Relaxed structures from a DFT study of Cu on In's site in InN (P63mc)

They can include metastable forms and reference structures, such as a clean host or a free molecule. Learned potentials proposed many of the starting structures, and made any amorphous part.

A periodic cell (CuIn35N36, charge -2), relaxed in r2SCAN:
72
Lattice="10.6423 0 0 5.3212 9.2165 0 0 0 11.4437" pbc="T T T"
Cu 10.664 2.038 0.01
N 10.65 2.012 2.067
N 8.876 5.107 2.147
N 3.557 2.045 2.163
N 7.095 2.042 2.158
N 5.327 5.119 2.164
N 12.419 5.11 2.151
N 7.1 8.182 2.161
N 10.644 8.185 2.159
N 14.186 8.179 2.159
In 1.745 1.036 2.81
In 5.326 1.02 2.843
In 8.907 1.034 2.799
In 10.648 4.029 2.781
In 3.547 4.091 2.842
In 7.105 4.087 2.84
In 5.322 7.171 2.848
In 8.868 7.151 2.836
In 12.418 7.153 2.839
N 1.79 1.025 5.002
N 5.33 1.026 5.021
N 8.874 1.024 4.994
N 3.559 4.099 5.019
N 7.102 4.097 5.016
N 10.653 4.093 4.979
N 5.329 7.174 5.024
N 8.876 7.168 5.014
N 12.424 7.169 5.017
In 3.55 2.048 5.715
In 7.114 2.045 5.71
In 10.652 2.048 5.69
In 5.332 5.126 5.713
In 8.892 5.114 5.702
In 12.415 5.115 5.704
In 7.107 8.207 5.716
In 10.65 8.193 5.711
In 14.195 8.21 5.714
N 10.642 2.052 7.844
N 3.544 2.048 7.885
N 7.102 2.047 7.878
N 5.325 5.128 7.883
N 8.875 5.119 7.87
N 12.417 5.119 7.872
N 7.097 8.211 7.889
N 10.644 8.193 7.88
N 14.191 8.207 7.885
In 5.322 1.028 8.583
In 8.893 1.046 8.638
In 1.745 1.051 8.639
In 3.547 4.098 8.577
In 7.102 4.096 8.572
In 10.644 4.075 8.62
In 5.323 7.181 8.58
In 8.865 7.167 8.583
In 12.421 7.167 8.583
N 3.564 4.11 10.745
N 7.097 4.103 10.741
N 5.327 7.184 10.748
N 5.322 1.035 10.751
N 1.718 1.094 10.789
N 8.924 1.072 10.78
N 10.658 4.003 10.757
N 8.862 7.167 10.751
N 12.428 7.167 10.751
In 3.517 2.049 11.426
In 7.139 2.042 11.42
In 5.333 5.137 11.431
In 8.918 5.08 11.408
In 12.384 5.085 11.411
In 10.645 8.193 11.421
In 7.091 8.258 11.426
In 14.203 8.252 11.423

A periodic cell (CuIn35N36, atomic moments summing to 1.7 μB), relaxed in r2SCAN:
72
Lattice="10.6423 0 0 5.3212 9.2165 0 0 0 11.4437" pbc="T T T"
N 10.636 2.08 1.985
N 3.548 2.05 2.15
N 7.093 2.055 2.153
N 5.317 5.117 2.164
N 8.857 5.135 2.159
N 12.421 5.131 2.157
N 7.091 8.19 2.152
N 10.645 8.196 2.162
N 14.196 8.196 2.154
In 1.748 1.038 2.776
In 5.322 1.028 2.846
In 8.889 1.043 2.79
In 10.635 4.096 2.796
In 3.541 4.095 2.852
In 7.096 4.099 2.854
In 5.322 7.168 2.851
In 8.867 7.177 2.851
In 12.42 7.176 2.85
N 1.769 1.033 4.962
N 5.33 1.034 5.022
N 8.889 1.035 4.974
N 3.548 4.097 5.027
N 7.107 4.097 5.028
N 10.649 4.094 4.978
N 5.328 7.173 5.024
N 8.874 7.172 5.026
N 12.429 7.172 5.027
In 3.541 2.044 5.704
In 7.117 2.045 5.71
In 10.654 2.057 5.698
In 5.328 5.121 5.705
In 8.889 5.118 5.712
In 12.41 5.119 5.712
In 7.1 8.21 5.703
In 10.652 8.199 5.709
In 14.201 8.211 5.707
N 3.536 2.029 7.886
N 7.121 2.03 7.895
N 10.654 2.042 7.854
N 5.32 5.109 7.875
N 8.89 5.103 7.894
N 12.395 5.106 7.897
N 7.096 8.194 7.88
N 10.646 8.189 7.88
N 14.194 8.204 7.889
In 1.754 1.02 8.615
In 5.327 1.02 8.569
In 8.912 1.033 8.615
In 3.543 4.087 8.564
In 7.098 4.091 8.566
In 10.642 4.051 8.635
In 5.324 7.157 8.566
In 8.873 7.161 8.569
In 12.419 7.165 8.57
N 5.341 1.037 10.746
N 3.546 4.09 10.734
N 7.1 4.101 10.734
N 5.331 7.153 10.736
N 8.879 7.169 10.742
N 12.436 7.173 10.746
N 1.657 1.063 10.795
N 9.022 1.098 10.809
N 10.633 3.965 10.835
In 3.515 2.045 11.426
In 7.149 2.064 11.433
Cu 10.677 2.06 11.432
In 5.323 5.11 11.437
In 8.882 5.106 11.436
In 12.41 5.097 11.437
In 7.09 8.206 11.424
In 10.652 8.197 11.435
In 14.232 8.216 11.432

A periodic cell (CuIn35N36, charge +2), relaxed in r2SCAN:
72
Lattice="10.6423 0 0 5.3212 9.2165 0 0 0 11.4437" pbc="T T T"
N 11.054 1.872 1.016
N 3.574 2.029 2.076
N 7.111 2.057 2.108
N 5.323 5.115 2.124
N 8.859 5.103 2.108
N 12.437 5.088 2.108
N 7.119 8.182 2.063
N 10.675 8.172 2.121
N 14.231 8.189 2.104
N 10.741 1.994 2.165
In 5.345 1.007 2.802
In 3.569 4.07 2.823
In 7.085 4.097 2.832
In 12.454 7.147 2.801
In 5.354 7.156 2.817
In 8.888 7.158 2.794
In 8.639 0.883 2.942
In 10.642 4.377 2.942
In 2.081 0.843 2.976
N 1.819 1 5.049
N 5.347 1.012 4.968
N 8.899 1.018 5.029
N 3.574 4.07 4.987
N 7.112 4.09 4.986
N 10.665 4.082 5.029
N 5.36 7.162 4.981
N 8.894 7.16 4.963
N 12.452 7.153 4.967
In 3.603 2.047 5.734
In 10.689 2.029 5.709
In 7.095 2.061 5.706
In 5.34 5.114 5.689
In 8.861 5.124 5.706
In 12.473 5.117 5.706
In 7.126 8.149 5.732
In 10.676 8.177 5.676
In 14.228 8.152 5.705
N 10.67 8.167 7.841
N 3.561 2.014 7.888
N 7.108 2.036 7.853
N 10.705 2.006 7.877
N 5.329 5.103 7.857
N 8.875 5.104 7.852
N 12.446 5.104 7.856
N 7.122 8.176 7.882
N 14.215 8.161 7.854
In 5.348 0.988 8.547
In 8.885 0.997 8.492
In 7.102 4.083 8.548
In 10.664 4.087 8.496
In 3.567 4.07 8.552
In 5.344 7.146 8.553
In 8.904 7.148 8.551
In 12.436 7.149 8.553
In 1.816 0.982 8.655
N 5.328 0.999 10.715
N 8.838 1.022 10.655
N 3.548 4.029 10.727
N 7.08 4.101 10.715
N 10.622 4.154 10.66
N 12.467 7.147 10.723
N 5.381 7.197 10.727
N 8.889 7.182 10.718
Cu 10.136 2.353 10.984
In 3.495 1.953 11.331
In 7.147 8.315 11.316
In 7.085 2.056 11.37
In 5.318 5.125 11.402
In 8.846 5.139 11.373
In 12.42 5.084 11.366
In 10.685 8.167 11.39
In 14.236 8.216 11.364

A periodic cell (CuIn35N36, charge -4), relaxed in r2SCAN:
72
Lattice="10.6423 0 0 5.3212 9.2165 0 0 0 11.4437" pbc="T T T"
Cu 10.647 2.059 0.019
N 10.637 2.043 2.1
N 3.55 2.038 2.161
N 7.088 2.036 2.163
N 5.322 5.112 2.172
N 8.866 5.114 2.164
N 12.419 5.115 2.164
N 7.095 8.183 2.161
N 10.642 8.182 2.161
N 14.187 8.18 2.165
In 1.728 1.041 2.803
In 5.317 1.016 2.845
In 8.906 1.038 2.805
In 10.642 4.04 2.806
In 3.54 4.081 2.846
In 7.1 4.079 2.846
In 5.321 7.167 2.849
In 8.861 7.156 2.843
In 12.418 7.155 2.846
N 1.779 1.013 5.003
N 5.32 1.013 5.022
N 8.862 1.012 5.003
N 3.549 4.087 5.023
N 7.094 4.087 5.021
N 10.643 4.095 5.003
N 5.321 7.159 5.026
N 8.868 7.159 5.021
N 12.415 7.159 5.023
In 3.54 2.034 5.715
In 7.104 2.034 5.715
In 10.643 2.041 5.691
In 5.324 5.112 5.72
In 8.88 5.108 5.715
In 12.41 5.108 5.717
In 7.098 8.197 5.715
In 10.643 8.184 5.719
In 14.19 8.197 5.717
N 10.643 2.034 7.845
N 3.546 2.033 7.882
N 7.1 2.033 7.881
N 5.325 5.108 7.89
N 8.875 5.102 7.881
N 12.415 5.103 7.883
N 7.097 8.184 7.882
N 10.645 8.178 7.889
N 14.191 8.184 7.884
In 1.747 1.025 8.638
In 5.322 1.014 8.591
In 8.894 1.025 8.639
In 10.643 4.049 8.642
In 3.544 4.077 8.584
In 7.102 4.077 8.584
In 8.864 7.148 8.594
In 12.421 7.148 8.594
In 5.322 7.162 8.582
N 5.322 7.157 10.749
N 5.32 1.027 10.758
N 8.909 1.038 10.767
N 1.721 1.053 10.766
N 10.648 4.026 10.774
N 3.556 4.091 10.751
N 7.093 4.088 10.751
N 8.858 7.154 10.759
N 12.427 7.153 10.76
In 3.494 2.027 11.424
In 7.15 2.025 11.426
In 5.327 5.115 11.44
In 8.914 5.073 11.426
In 12.381 5.076 11.426
In 7.082 8.248 11.423
In 10.643 8.184 11.424
In 14.206 8.239 11.427

A periodic cell (CuIn35N36, charge -3, atomic moments summing to 0.8 μB), relaxed in r2SCAN:
72
Lattice="10.6423 0 0 5.3212 9.2165 0 0 0 11.4437" pbc="T T T"
Cu 10.67 2.036 0.009
N 10.653 2.018 2.075
N 8.876 5.113 2.149
N 3.56 2.047 2.166
N 7.095 2.045 2.161
N 5.328 5.121 2.166
N 12.421 5.116 2.154
N 7.102 8.184 2.162
N 10.646 8.188 2.159
N 14.189 8.182 2.161
In 1.75 1.036 2.813
In 5.327 1.02 2.848
In 8.905 1.036 2.801
In 10.648 4.036 2.784
In 3.548 4.093 2.846
In 7.105 4.09 2.843
In 8.871 7.154 2.84
In 12.419 7.157 2.844
In 5.324 7.171 2.85
N 1.786 1.024 5.004
N 5.327 1.025 5.022
N 8.871 1.024 4.993
N 3.555 4.098 5.02
N 7.099 4.096 5.017
N 10.65 4.093 4.98
N 5.325 7.172 5.026
N 8.873 7.167 5.016
N 12.421 7.168 5.019
In 3.548 2.046 5.714
In 7.112 2.044 5.709
In 10.65 2.048 5.69
In 5.33 5.124 5.712
In 8.889 5.113 5.699
In 12.412 5.115 5.703
In 7.105 8.205 5.714
In 10.648 8.193 5.71
In 14.193 8.208 5.712
N 10.645 2.051 7.843
N 3.545 2.048 7.883
N 7.105 2.047 7.876
N 5.327 5.129 7.88
N 8.878 5.118 7.867
N 12.418 5.12 7.871
N 7.099 8.211 7.886
N 10.646 8.195 7.879
N 14.193 8.207 7.882
In 1.748 1.048 8.635
In 5.324 1.028 8.58
In 8.894 1.044 8.634
In 3.549 4.098 8.573
In 7.103 4.096 8.569
In 10.646 4.074 8.618
In 5.324 7.18 8.576
In 8.867 7.165 8.578
In 12.422 7.167 8.579
N 5.323 1.034 10.749
N 3.561 4.107 10.742
N 7.093 4.103 10.737
N 5.325 7.178 10.745
N 8.861 7.165 10.747
N 12.426 7.166 10.747
N 1.728 1.081 10.786
N 8.916 1.066 10.778
N 10.655 4.015 10.757
In 7.135 2.046 11.425
In 3.52 2.05 11.43
In 5.33 5.133 11.434
In 8.912 5.082 11.412
In 12.388 5.088 11.416
In 7.09 8.248 11.428
In 10.644 8.193 11.423
In 14.202 8.245 11.425

A periodic cell (CuIn35N36, charge -1, atomic moments summing to 0.9 μB), relaxed in r2SCAN:
72
Lattice="10.6423 0 0 5.3212 9.2165 0 0 0 11.4437" pbc="T T T"
N 10.647 2.042 2.067
N 3.551 2.042 2.156
N 7.102 2.045 2.155
N 5.32 5.114 2.164
N 8.869 5.121 2.155
N 12.418 5.12 2.153
N 7.099 8.184 2.16
N 10.648 8.191 2.159
N 14.194 8.191 2.157
In 1.739 1.037 2.807
In 5.327 1.026 2.842
In 8.91 1.042 2.813
In 3.541 4.088 2.846
In 7.103 4.093 2.845
In 10.642 4.053 2.798
In 5.324 7.167 2.848
In 8.871 7.164 2.845
In 12.424 7.163 2.842
N 1.787 1.026 4.996
N 5.332 1.03 5.02
N 8.878 1.028 5.001
N 3.552 4.097 5.022
N 7.102 4.099 5.02
N 10.651 4.102 4.989
N 5.328 7.171 5.023
N 8.878 7.172 5.021
N 12.426 7.172 5.019
In 3.548 2.045 5.712
In 7.114 2.048 5.71
In 10.657 2.057 5.686
In 5.328 5.123 5.711
In 8.888 5.119 5.707
In 12.412 5.12 5.709
In 7.104 8.207 5.71
In 10.652 8.197 5.712
In 14.198 8.209 5.71
N 10.651 2.053 7.841
N 3.544 2.039 7.888
N 7.107 2.043 7.886
N 5.319 5.117 7.882
N 8.875 5.116 7.877
N 12.409 5.116 7.883
N 7.096 8.197 7.882
N 10.646 8.192 7.884
N 14.193 8.202 7.886
In 1.747 1.034 8.617
In 5.326 1.026 8.579
In 8.905 1.043 8.599
In 3.541 4.091 8.573
In 7.1 4.097 8.571
In 10.639 4.07 8.621
In 5.323 7.169 8.574
In 8.867 7.165 8.578
In 12.422 7.165 8.579
N 3.546 4.096 10.743
N 7.098 4.106 10.74
N 5.331 7.163 10.744
N 8.874 7.174 10.748
N 5.338 1.042 10.754
N 1.684 1.056 10.773
N 8.982 1.083 10.765
N 10.631 4.001 10.772
N 12.439 7.176 10.752
In 3.505 2.04 11.427
Cu 10.641 2.035 11.426
In 7.154 2.059 11.427
In 5.322 5.118 11.434
In 8.903 5.1 11.421
In 12.383 5.089 11.422
In 7.092 8.228 11.428
In 10.653 8.197 11.428
In 14.226 8.236 11.429

A periodic cell (CuIn35N36, charge +1, atomic moments summing to 2.5 μB), relaxed in r2SCAN:
72
Lattice="10.6423 0 0 5.3212 9.2165 0 0 0 11.4437" pbc="T T T"
Cu 10.642 2.051 0
N 10.648 2.038 1.972
N 3.556 2.051 2.156
N 7.094 2.051 2.153
N 5.325 5.121 2.166
N 8.868 5.119 2.151
N 12.426 5.118 2.151
N 7.099 8.185 2.154
N 10.646 8.19 2.161
N 14.195 8.185 2.153
In 1.774 1.024 2.796
In 8.875 1.024 2.797
In 10.645 4.085 2.793
In 5.325 1.02 2.853
In 3.552 4.096 2.859
In 7.098 4.096 2.857
In 5.325 7.169 2.857
In 8.874 7.166 2.851
In 12.417 7.166 2.85
N 1.773 1.032 4.972
N 5.328 1.031 5.026
N 8.886 1.032 4.973
N 3.554 4.098 5.03
N 7.108 4.097 5.029
N 10.651 4.087 4.971
N 5.331 7.177 5.029
N 8.873 7.169 5.026
N 12.429 7.169 5.024
In 3.544 2.046 5.708
In 7.115 2.045 5.709
In 10.651 2.05 5.694
In 5.331 5.125 5.707
In 8.89 5.116 5.708
In 12.414 5.116 5.707
In 7.103 8.21 5.71
In 10.651 8.196 5.707
In 14.198 8.208 5.707
N 3.53 2.035 7.895
N 7.112 2.034 7.894
N 10.64 2.044 7.851
N 5.324 5.117 7.876
N 8.887 5.107 7.894
N 12.401 5.108 7.892
N 7.095 8.212 7.897
N 10.642 8.188 7.878
N 14.19 8.209 7.892
In 1.742 1.043 8.607
In 5.322 1.018 8.562
In 8.898 1.038 8.605
In 3.551 4.095 8.561
In 7.094 4.093 8.563
In 10.644 4.057 8.601
In 5.321 7.165 8.563
In 8.87 7.167 8.566
In 12.415 7.167 8.561
N 5.326 1.032 10.742
N 3.564 4.104 10.731
N 7.101 4.101 10.732
N 5.329 7.172 10.733
N 8.872 7.17 10.742
N 12.427 7.167 10.74
N 1.643 1.121 10.82
N 9.008 1.107 10.814
N 10.657 3.933 10.803
In 3.537 2.076 11.441
In 7.122 2.071 11.438
In 5.335 5.128 11.441
In 8.879 5.099 11.432
In 12.431 5.095 11.434
In 7.081 8.209 11.437
In 10.648 8.195 11.437
In 14.22 8.205 11.437

A periodic cell (CuIn69N70, atomic moments summing to 1.7 μB), relaxed in r2SCAN:
140
Lattice="10.6423 6.1444 -5.7219 3.5474 12.2887 5.7219 12.4161 -3.0722 5.7219" pbc="T T T"
N 10.624 8.213 -3.721
N 8.876 5.124 -3.563
N 12.416 5.114 -3.574
In 7.099 4.101 -2.878
In 10.646 4.091 -2.874
In 8.881 7.187 -2.922
In 12.387 7.178 -2.943
N 12.397 7.173 -0.757
N 1.673 1.055 -0.666
N 7.096 4.095 -0.707
N 10.647 4.088 -0.701
N 14.198 4.092 -0.701
N 17.772 4.106 -0.695
N 8.876 7.172 -0.74
N 15.956 7.165 -0.712
N 10.638 10.231 -0.74
N 14.186 10.238 -0.712
N 12.415 13.312 -0.708
In 3.502 2.033 -0.028
In 7.085 2.045 -0.02
In 10.647 2.041 -0.001
In 14.184 2.044 0
In 5.315 5.111 -0.019
In 8.873 5.125 -0.028
In 12.418 5.129 -0.029
In 15.977 5.119 -0.014
In 19.561 5.136 -0.009
In 7.099 8.188 -0.028
In 10.639 8.194 -0.018
In 14.174 8.185 -0.036
In 17.728 8.191 -0.017
In 8.875 11.267 -0.025
In 12.407 11.26 -0.03
In 15.96 11.263 -0.021
In 14.189 14.334 -0.015
N 3.543 2.046 2.144
N 8.873 5.117 2.147
N 12.415 5.122 2.146
N 7.097 8.189 2.146
N 14.181 8.187 2.139
N 8.873 11.262 2.148
N 12.411 11.263 2.145
N 5.329 -1.03 2.158
N 7.093 2.044 2.152
N 10.657 2.032 2.175
N 14.167 2.028 2.178
N 17.734 2.046 2.159
N 1.769 5.118 2.155
N 5.319 5.117 2.152
N 15.954 5.112 2.159
N 19.503 5.127 2.158
N 10.642 8.191 2.153
N 17.724 8.19 2.154
N 21.269 8.206 2.16
N 15.96 11.264 2.15
N 19.508 11.268 2.156
N 10.643 14.338 2.161
N 14.186 14.333 2.156
N 17.737 14.337 2.154
In 5.314 1.021 2.837
In 8.866 1.024 2.849
In 15.96 1.019 2.847
In 3.544 4.092 2.839
In 7.096 4.095 2.839
In 10.646 4.089 2.845
In 14.179 4.084 2.846
In 17.735 4.095 2.844
In 5.321 7.167 2.838
In 8.868 7.164 2.845
In 12.414 7.165 2.85
In 15.951 7.165 2.845
In 19.501 7.175 2.85
In 23.043 7.157 2.799
In 7.096 10.239 2.84
In 10.643 10.239 2.849
In 14.185 10.236 2.833
In 17.734 10.239 2.841
In 8.865 13.31 2.845
In 15.963 13.312 2.842
In 17.739 16.386 2.846
In 12.41 0.976 2.901
In 21.283 10.249 2.852
In 12.415 13.307 2.851
In 19.508 13.315 2.853
N 8.858 1.03 5.017
N 15.956 1.013 5.015
N 7.093 4.095 5.012
N 10.647 4.078 5.017
N 14.172 4.056 5.02
N 17.735 4.09 5.015
N 5.32 7.167 5.01
N 8.87 7.162 5.016
N 12.419 7.163 5.023
N 15.954 7.157 5.019
N 19.509 7.171 5.02
N 3.554 10.233 5.013
N 7.094 10.241 5.012
N 10.648 10.238 5.022
N 14.189 10.236 5.005
N 17.741 10.235 5.01
N 21.293 10.254 5.024
N 8.851 13.311 5.016
N 12.416 13.308 5.025
N 15.965 13.312 5.011
N 19.515 13.317 5.028
N 23.091 13.346 5.03
N 10.771 -1.963 5.083
N 12.382 0.884 5.096
Cu 12.454 -1.028 5.712
In 10.645 2.02 5.712
In 14.164 1.994 5.71
In 8.871 5.111 5.706
In 12.414 5.112 5.712
In 15.952 5.101 5.701
In 7.093 8.193 5.703
In 10.641 8.188 5.715
In 14.19 8.197 5.72
In 17.731 8.189 5.711
In 5.315 11.284 5.694
In 8.867 11.261 5.707
In 12.424 11.259 5.721
In 15.966 11.261 5.693
In 19.508 11.263 5.717
In 23.07 11.282 5.712
In 21.296 14.344 5.711
In 24.881 14.379 5.714
N 12.416 5.131 7.884
N 15.959 5.116 7.871
N 10.644 8.192 7.887
N 14.195 8.215 7.898
N 17.736 8.194 7.881
N 12.441 11.256 7.898
N 15.976 11.259 7.851
N 19.499 11.256 7.889
In 14.186 4.093 8.565
In 12.425 7.179 8.579
In 15.965 7.163 8.566
In 10.655 10.242 8.576
In 17.721 10.238 8.609
In 14.233 10.263 8.614

A periodic cell (CuIn69N70, charge +2), relaxed in r2SCAN:
140
Lattice="10.6423 6.1444 -5.7219 3.5474 12.2887 5.7219 12.4161 -3.0722 5.7219" pbc="T T T"
N 11.021 7.999 -4.685
N 8.87 5.121 -3.584
N 12.43 5.125 -3.617
N 10.727 8.121 -3.546
In 7.074 4.063 -2.887
In 10.655 4.109 -2.883
In 8.584 7.033 -2.765
In 12.738 6.986 -2.686
N 7.091 4.104 -0.719
N 10.639 4.109 -0.718
N 14.171 4.104 -0.731
N 17.709 4.098 -0.708
N 8.859 7.176 -0.68
N 15.942 7.182 -0.729
N 14.182 10.241 -0.716
N 10.645 10.255 -0.675
N 12.437 13.335 -0.707
N 12.426 7.164 -0.62
In 3.459 1.937 -0.085
In 10.637 2.049 -0.031
In 7.086 2.052 -0.027
In 14.199 2.053 -0.025
In 5.295 5.084 -0.022
In 8.864 5.098 0.01
In 12.408 5.08 0.037
In 15.941 5.132 -0.032
In 19.468 5.139 -0.04
In 7.054 8.199 0.014
In 10.636 8.2 0.006
In 14.217 8.224 0.043
In 17.717 8.208 -0.021
In 8.839 11.278 0.018
In 12.45 11.295 0.015
In 15.953 11.283 -0.013
In 14.21 14.387 -0.013
N 5.324 -1.022 2.147
N 3.555 2.039 2.103
N 7.111 2.066 2.141
N 10.64 2.057 2.137
N 14.205 2.058 2.146
N 1.781 5.126 2.143
N 5.304 5.116 2.146
N 15.94 5.136 2.142
N 19.471 5.143 2.142
N 17.727 8.2 2.15
N 21.249 8.206 2.147
N 10.643 14.327 2.142
N 17.734 14.319 2.149
N 17.735 2.046 2.157
N 8.862 5.128 2.164
N 12.409 5.116 2.185
N 7.089 8.192 2.165
N 10.642 8.195 2.156
N 14.19 8.204 2.192
N 8.874 11.259 2.167
N 12.424 11.272 2.169
N 15.954 11.272 2.156
N 19.493 11.274 2.15
N 14.195 14.359 2.155
In 5.371 1.027 2.82
In 8.875 1.03 2.833
In 12.423 1.043 2.798
In 15.959 1.014 2.841
In 3.549 4.083 2.841
In 7.085 4.106 2.849
In 17.673 4.09 2.842
In 5.317 7.162 2.85
In 17.724 10.248 2.846
In 21.257 10.29 2.85
In 8.876 13.306 2.847
In 12.423 13.325 2.843
In 17.761 16.347 2.819
In 10.63 4.094 2.859
In 14.186 4.095 2.861
In 8.867 7.176 2.855
In 12.413 7.169 2.859
In 15.964 7.173 2.863
In 19.48 7.184 2.867
In 7.1 10.238 2.855
In 10.651 10.242 2.853
In 14.195 10.253 2.88
In 15.958 13.312 2.856
In 19.512 13.316 2.851
In 23.042 7.49 2.963
N 10.584 -2.037 4.975
N 15.93 0.946 5.022
N 8.842 1.041 5.008
N 12.381 1.083 4.971
N 7.079 4.111 5.016
N 10.626 4.118 5.024
N 14.192 4.077 5.03
N 17.725 4.07 5.011
N 5.313 7.183 5.014
N 8.862 7.186 5.018
N 12.417 7.162 5.023
N 15.973 7.165 5.029
N 19.503 7.166 5.028
N 10.656 10.233 5.015
N 14.204 10.246 5.048
N 17.746 10.241 5.012
N 21.287 10.241 5.017
N 3.6 10.315 5.026
N 7.101 10.253 5.019
N 8.867 13.307 5.014
N 12.409 13.32 5.007
N 15.967 13.31 5.03
N 19.518 13.308 5.021
N 23.076 13.328 5.022
Cu 11.868 -0.701 5.278
In 5.374 11.403 5.639
In 14.175 2.015 5.684
In 10.607 2.075 5.688
In 8.851 5.139 5.702
In 12.416 5.114 5.709
In 15.96 5.116 5.71
In 7.085 8.205 5.701
In 10.646 8.189 5.714
In 14.191 8.186 5.706
In 17.732 8.209 5.725
In 8.888 11.257 5.698
In 12.417 11.274 5.7
In 15.988 11.261 5.729
In 19.507 11.264 5.719
In 23.066 11.275 5.695
In 21.288 14.339 5.703
In 24.853 14.373 5.678
N 12.415 5.115 7.884
N 15.979 5.141 7.879
N 10.644 8.191 7.883
N 14.194 8.184 7.877
N 17.753 8.215 7.897
N 16.005 11.248 7.918
N 12.412 11.274 7.868
N 19.507 11.251 7.894
In 14.183 10.236 8.522
In 14.216 4.139 8.566
In 12.418 7.173 8.571
In 15.977 7.188 8.569
In 10.646 10.239 8.564
In 17.763 10.235 8.674

A periodic cell (CuIn69N70, charge +1, atomic moments summing to 2.5 μB), relaxed in r2SCAN:
140
Lattice="10.6423 6.1444 -5.7219 3.5474 12.2887 5.7219 12.4161 -3.0722 5.7219" pbc="T T T"
N 10.641 8.193 -3.736
N 8.874 5.12 -3.566
N 12.415 5.116 -3.57
In 7.094 4.099 -2.877
In 10.644 4.089 -2.869
In 8.878 7.174 -2.916
In 12.407 7.172 -2.923
N 7.097 4.099 -0.708
N 10.648 4.09 -0.7
N 14.201 4.095 -0.701
N 17.774 4.104 -0.698
N 8.879 7.174 -0.74
N 12.403 7.174 -0.747
N 15.962 7.166 -0.711
N 10.641 10.226 -0.746
N 14.19 10.241 -0.709
N 12.413 13.312 -0.71
N 1.632 1.103 -0.646
In 7.08 2.049 -0.02
In 10.641 2.041 -0.006
In 14.184 2.045 -0.007
In 3.509 2.062 -0.015
In 5.324 5.122 -0.016
In 8.874 5.125 -0.025
In 12.421 5.127 -0.026
In 15.979 5.122 -0.013
In 19.551 5.137 -0.008
In 7.101 8.195 -0.025
In 10.643 8.192 -0.012
In 14.182 8.188 -0.031
In 17.732 8.192 -0.016
In 8.877 11.265 -0.026
In 12.409 11.261 -0.029
In 15.966 11.267 -0.019
In 14.187 14.333 -0.016
N 7.092 2.047 2.15
N 3.546 2.051 2.148
N 1.774 5.118 2.148
N 8.874 5.121 2.149
N 12.416 5.124 2.147
N 7.098 8.198 2.149
N 14.184 8.188 2.142
N 8.871 11.264 2.147
N 12.409 11.264 2.143
N 5.328 -1.027 2.159
N 10.654 2.036 2.173
N 14.172 2.035 2.173
N 17.736 2.048 2.155
N 5.322 5.122 2.153
N 15.961 5.116 2.159
N 19.513 5.126 2.156
N 10.642 8.193 2.155
N 17.732 8.189 2.154
N 21.28 8.195 2.152
N 15.961 11.265 2.152
N 19.512 11.264 2.153
N 10.637 14.338 2.16
N 14.183 14.335 2.154
N 17.736 14.34 2.153
In 5.319 1.022 2.841
In 8.864 1.024 2.842
In 15.963 1.024 2.841
In 3.55 4.099 2.845
In 7.097 4.096 2.839
In 10.648 4.092 2.84
In 14.183 4.09 2.841
In 17.738 4.095 2.844
In 5.321 7.172 2.839
In 8.868 7.169 2.847
In 12.416 7.168 2.849
In 15.956 7.168 2.846
In 23.057 7.16 2.801
In 7.093 10.249 2.84
In 10.642 10.241 2.849
In 14.184 10.238 2.831
In 17.736 10.239 2.839
In 21.287 10.246 2.849
In 8.859 13.311 2.842
In 12.411 13.308 2.847
In 15.961 13.315 2.839
In 19.508 13.312 2.849
In 17.742 16.385 2.848
In 12.413 0.986 2.871
In 19.505 7.174 2.852
N 8.867 1.025 5.011
N 15.965 1.025 5.01
N 7.097 4.094 5.011
N 10.653 4.069 5.016
N 14.176 4.063 5.016
N 17.74 4.097 5.014
N 5.32 7.172 5.01
N 8.865 7.167 5.018
N 12.415 7.164 5.022
N 15.956 7.162 5.022
N 19.508 7.176 5.022
N 3.548 10.238 5.011
N 10.638 10.242 5.022
N 14.183 10.236 5.003
N 17.738 10.237 5.009
N 7.076 10.265 5.016
N 21.289 10.251 5.022
N 8.833 13.317 5.016
N 12.407 13.309 5.023
N 15.961 13.316 5.01
N 19.513 13.314 5.025
N 23.084 13.341 5.024
N 10.781 -1.967 5.078
N 12.413 0.865 5.074
Cu 12.415 -1.022 5.724
In 10.646 2.013 5.709
In 14.182 2.008 5.707
In 8.872 5.111 5.705
In 12.416 5.114 5.711
In 15.957 5.106 5.701
In 7.088 8.201 5.705
In 10.639 8.191 5.714
In 14.187 8.197 5.716
In 17.73 8.195 5.715
In 5.292 11.287 5.709
In 8.863 11.268 5.711
In 12.419 11.26 5.716
In 15.96 11.263 5.678
In 19.505 11.262 5.715
In 23.067 11.278 5.71
In 21.291 14.341 5.707
In 24.867 14.364 5.714
N 15.962 11.265 7.841
N 12.416 5.129 7.881
N 15.96 5.12 7.871
N 10.641 8.192 7.885
N 14.192 8.214 7.896
N 17.732 8.211 7.894
N 12.435 11.257 7.896
N 19.489 11.257 7.894
In 14.187 4.097 8.564
In 12.42 7.178 8.573
In 15.961 7.165 8.563
In 10.651 10.24 8.572
In 14.223 10.261 8.596
In 17.701 10.259 8.593
